Relaxed structures: Fe3Pt2Co3

Biaxial strain was applied to Fe3Pt2Co3 in the (001) plane. Positive strain is tensile. The atoms and the rest of the lattice relaxed, so that the only stress is the imposed one.

Fe3Pt2Co3 (P-4m2), -1% biaxial strain in the (001) plane, spin-polarized, relaxed in PBE (VASP):
{"group": "P-4m2", "cell": {"a": 3.64, "c": 7.566}, "sites": [["Co", "1c", 0.5, 0.5, 0.5], ["Co", "2g", 0, 0.5, 0.2529], ["Fe", "1b", 0.5, 0.5, 0], ["Fe", "2g", 0, 0.5, 0.745], ["Pt", "1a", 0, 0, 0], ["Pt", "1d", 0, 0, 0.5]]}

Fe3Pt2Co3 (P-4m2), -0.5% biaxial strain in the (001) plane, spin-polarized, relaxed in PBE (VASP):
{"group": "P-4m2", "cell": {"a": 3.659, "c": 7.521}, "sites": [["Co", "1c", 0.5, 0.5, 0.5], ["Co", "2g", 0, 0.5, 0.2529], ["Fe", "1b", 0.5, 0.5, 0], ["Fe", "2g", 0, 0.5, 0.745], ["Pt", "1a", 0, 0, 0], ["Pt", "1d", 0, 0, 0.5]]}

Fe3Pt2Co3 (P-4m2), +0.5% biaxial strain in the (001) plane, spin-polarized, relaxed in PBE (VASP):
{"group": "P-4m2", "cell": {"a": 3.695, "c": 7.43}, "sites": [["Co", "1c", 0.5, 0.5, 0.5], ["Co", "2g", 0, 0.5, 0.2528], ["Fe", "1b", 0.5, 0.5, 0], ["Fe", "2g", 0, 0.5, 0.745], ["Pt", "1a", 0, 0, 0], ["Pt", "1d", 0, 0, 0.5]]}

Fe3Pt2Co3 (P-4m2), +1% biaxial strain in the (001) plane, spin-polarized, relaxed in PBE (VASP):
{"group": "P-4m2", "cell": {"a": 3.714, "c": 7.384}, "sites": [["Co", "1c", 0.5, 0.5, 0.5], ["Co", "2g", 0, 0.5, 0.2527], ["Fe", "1b", 0.5, 0.5, 0], ["Fe", "2g", 0, 0.5, 0.745], ["Pt", "1a", 0, 0, 0], ["Pt", "1d", 0, 0, 0.5]]}

Fe3Pt2Co3 (P-4m2), +1% biaxial strain in the (001) plane, other dimensions held, spin-polarized, relaxed in PBE (VASP):
{"group": "P-4m2", "cell": {"a": 3.714, "c": 7.475}, "sites": [["Co", "1c", 0.5, 0.5, 0.5], ["Co", "2g", 0, 0.5, 0.253], ["Fe", "1b", 0.5, 0.5, 0], ["Fe", "2g", 0, 0.5, 0.7447], ["Pt", "1a", 0, 0, 0], ["Pt", "1d", 0, 0, 0.5]]}
